Relaxed structures: ZrTi4Se10

Hydrostatic pressure was applied to ZrTi4Se10. The atoms and the lattice relaxed at each pressure.

ZrTi4Se10 (P-3m1), relaxed in rVV10:
{"group": "P-3m1", "cell": {"a": 3.63, "c": 30.352}, "sites": [["Se", "2d", "1/3", "2/3", 0.1493], ["Se", "2d", "1/3", "2/3", 0.3471], ["Se", "2d", "1/3", "2/3", 0.5556], ["Se", "2d", "1/3", "2/3", 0.7537], ["Se", "2d", "1/3", "2/3", 0.9515], ["Ti", "2c", 0, 0, 0.0989], ["Ti", "2c", 0, 0, 0.2968], ["Zr", "1b", 0, 0, 0.5]]}

ZrTi4Se10 (P-3m1), relaxed in HSE06+D3(BJ):
{"group": "P-3m1", "cell": {"a": 3.529, "c": 29.057}, "sites": [["Se", "2d", "1/3", "2/3", 0.1507], ["Se", "2d", "1/3", "2/3", 0.3487], ["Se", "2d", "1/3", "2/3", 0.5572], ["Se", "2d", "1/3", "2/3", 0.7546], ["Se", "2d", "1/3", "2/3", 0.9526], ["Ti", "2c", 0, 0, 0.099], ["Ti", "2c", 0, 0, 0.2971], ["Zr", "1b", 0, 0, 0.5]]}

ZrTi4Se10 (P-3m1), at 1 GPa, relaxed in r2SCAN+D3(BJ):
{"group": "P-3m1", "cell": {"a": 3.573, "c": 29.656}, "sites": [["Se", "2d", "1/3", "2/3", 0.1494], ["Se", "2d", "1/3", "2/3", 0.3472], ["Se", "2d", "1/3", "2/3", 0.5559], ["Se", "2d", "1/3", "2/3", 0.7539], ["Se", "2d", "1/3", "2/3", 0.9517], ["Ti", "2c", 0, 0, 0.0989], ["Ti", "2c", 0, 0, 0.2967], ["Zr", "1b", 0, 0, 0.5]]}

ZrTi4Se10 (P-3m1), at 1 GPa, relaxed in rVV10:
{"group": "P-3m1", "cell": {"a": 3.611, "c": 29.907}, "sites": [["Se", "2d", "1/3", "2/3", 0.15], ["Se", "2d", "1/3", "2/3", 0.3479], ["Se", "2d", "1/3", "2/3", 0.5565], ["Se", "2d", "1/3", "2/3", 0.7545], ["Se", "2d", "1/3", "2/3", 0.9523], ["Ti", "2c", 0, 0, 0.0989], ["Ti", "2c", 0, 0, 0.2967], ["Zr", "1b", 0, 0, 0.5]]}

ZrTi4Se10 (P-3m1), at 1 GPa, relaxed in HSE06+D3(BJ):
{"group": "P-3m1", "cell": {"a": 3.511, "c": 28.704}, "sites": [["Se", "2d", "1/3", "2/3", 0.1513], ["Se", "2d", "1/3", "2/3", 0.3492], ["Se", "2d", "1/3", "2/3", 0.558], ["Se", "2d", "1/3", "2/3", 0.7554], ["Se", "2d", "1/3", "2/3", 0.9534], ["Ti", "2c", 0, 0, 0.099], ["Ti", "2c", 0, 0, 0.2969], ["Zr", "1b", 0, 0, 0.5]]}

ZrTi4Se10 (P-3m1), at 2 GPa, relaxed in r2SCAN+D3(BJ):
{"group": "P-3m1", "cell": {"a": 3.557, "c": 29.244}, "sites": [["Se", "2d", "1/3", "2/3", 0.1501], ["Se", "2d", "1/3", "2/3", 0.3479], ["Se", "2d", "1/3", "2/3", 0.5568], ["Se", "2d", "1/3", "2/3", 0.7548], ["Se", "2d", "1/3", "2/3", 0.9525], ["Ti", "2c", 0, 0, 0.0988], ["Ti", "2c", 0, 0, 0.2966], ["Zr", "1b", 0, 0, 0.5]]}

ZrTi4Se10 (P-3m1), at 2 GPa, relaxed in rVV10:
{"group": "P-3m1", "cell": {"a": 3.593, "c": 29.588}, "sites": [["Se", "2d", "1/3", "2/3", 0.1507], ["Se", "2d", "1/3", "2/3", 0.3484], ["Se", "2d", "1/3", "2/3", 0.5573], ["Se", "2d", "1/3", "2/3", 0.7552], ["Se", "2d", "1/3", "2/3", 0.9529], ["Ti", "2c", 0, 0, 0.0989], ["Ti", "2c", 0, 0, 0.2967], ["Zr", "1b", 0, 0, 0.5]]}

ZrTi4Se10 (P-3m1), at 2 GPa, relaxed in HSE06+D3(BJ):
{"group": "P-3m1", "cell": {"a": 3.494, "c": 28.429}, "sites": [["Se", "2d", "1/3", "2/3", 0.1518], ["Se", "2d", "1/3", "2/3", 0.3497], ["Se", "2d", "1/3", "2/3", 0.5587], ["Se", "2d", "1/3", "2/3", 0.7561], ["Se", "2d", "1/3", "2/3", 0.954], ["Ti", "2c", 0, 0, 0.0989], ["Ti", "2c", 0, 0, 0.2968], ["Zr", "1b", 0, 0, 0.5]]}

ZrTi4Se10 (P-3m1), at 3 GPa, relaxed in r2SCAN+D3(BJ):
{"group": "P-3m1", "cell": {"a": 3.541, "c": 28.947}, "sites": [["Se", "2d", "1/3", "2/3", 0.1507], ["Se", "2d", "1/3", "2/3", 0.3484], ["Se", "2d", "1/3", "2/3", 0.5575], ["Se", "2d", "1/3", "2/3", 0.7554], ["Se", "2d", "1/3", "2/3", 0.9531], ["Ti", "2c", 0, 0, 0.0988], ["Ti", "2c", 0, 0, 0.2965], ["Zr", "1b", 0, 0, 0.5]]}

ZrTi4Se10 (P-3m1), at 3 GPa, relaxed in rVV10:
{"group": "P-3m1", "cell": {"a": 3.575, "c": 29.331}, "sites": [["Se", "2d", "1/3", "2/3", 0.1512], ["Se", "2d", "1/3", "2/3", 0.3489], ["Se", "2d", "1/3", "2/3", 0.5579], ["Se", "2d", "1/3", "2/3", 0.7557], ["Se", "2d", "1/3", "2/3", 0.9534], ["Ti", "2c", 0, 0, 0.0989], ["Ti", "2c", 0, 0, 0.2967], ["Zr", "1b", 0, 0, 0.5]]}

ZrTi4Se10 (P-3m1), at 3 GPa, relaxed in HSE06+D3(BJ):
{"group": "P-3m1", "cell": {"a": 3.477, "c": 28.209}, "sites": [["Se", "2d", "1/3", "2/3", 0.1523], ["Se", "2d", "1/3", "2/3", 0.3501], ["Se", "2d", "1/3", "2/3", 0.5593], ["Se", "2d", "1/3", "2/3", 0.7567], ["Se", "2d", "1/3", "2/3", 0.9545], ["Ti", "2c", 0, 0, 0.0989], ["Ti", "2c", 0, 0, 0.2968], ["Zr", "1b", 0, 0, 0.5]]}

ZrTi4Se10 (P-3m1), at 4 GPa, relaxed in r2SCAN+D3(BJ):
{"group": "P-3m1", "cell": {"a": 3.525, "c": 28.713}, "sites": [["Se", "2d", "1/3", "2/3", 0.1511], ["Se", "2d", "1/3", "2/3", 0.3488], ["Se", "2d", "1/3", "2/3", 0.558], ["Se", "2d", "1/3", "2/3", 0.7559], ["Se", "2d", "1/3", "2/3", 0.9536], ["Ti", "2c", 0, 0, 0.0988], ["Ti", "2c", 0, 0, 0.2965], ["Zr", "1b", 0, 0, 0.5]]}

ZrTi4Se10 (P-3m1), at 4 GPa, relaxed in rVV10:
{"group": "P-3m1", "cell": {"a": 3.559, "c": 29.118}, "sites": [["Se", "2d", "1/3", "2/3", 0.1516], ["Se", "2d", "1/3", "2/3", 0.3493], ["Se", "2d", "1/3", "2/3", 0.5584], ["Se", "2d", "1/3", "2/3", 0.7561], ["Se", "2d", "1/3", "2/3", 0.9539], ["Ti", "2c", 0, 0, 0.0989], ["Ti", "2c", 0, 0, 0.2967], ["Zr", "1b", 0, 0, 0.5]]}

ZrTi4Se10 (P-3m1), at 4 GPa, relaxed in HSE06+D3(BJ):
{"group": "P-3m1", "cell": {"a": 3.462, "c": 28.035}, "sites": [["Se", "2d", "1/3", "2/3", 0.1527], ["Se", "2d", "1/3", "2/3", 0.3504], ["Se", "2d", "1/3", "2/3", 0.5598], ["Se", "2d", "1/3", "2/3", 0.7571], ["Se", "2d", "1/3", "2/3", 0.9549], ["Ti", "2c", 0, 0, 0.0989], ["Ti", "2c", 0, 0, 0.2967], ["Zr", "1b", 0, 0, 0.5]]}
